Relaxed structures: BiSbSe3

In BiSbSe3, every Se atom was replaced by S or Te. Each began in the structure of BiSbSe3, and the atoms and the lattice relaxed within its symmetry.

BiSbS3 (Pnma), relaxed in PBEsol (VASP):
{"group": "Pnma", "cell": {"a": 11.127, "b": 3.906, "c": 10.99}, "sites": [["Bi", "4c", 0.0057, 0.25, 0.3291], ["S", "4c", 0.0506, 0.25, 0.875], ["S", "4c", 0.1256, 0.75, 0.441], ["S", "4c", 0.211, 0.25, 0.1902], ["Sb", "4c", 0.1564, 0.75, 0.0367]]}

BiSbS3 (Pnma), held on the lattice of BiSbSe3, relaxed in PBEsol (VASP):
{"group": "Pnma", "cell": {"a": 11.643, "b": 4.044, "c": 11.433}, "sites": [["Bi", "4c", 0.0175, 0.25, 0.3285], ["S", "4c", 0.0507, 0.25, 0.8787], ["S", "4c", 0.1193, 0.75, 0.4389], ["S", "4c", 0.1994, 0.25, 0.1824], ["Sb", "4c", 0.1445, 0.75, 0.0375]]}
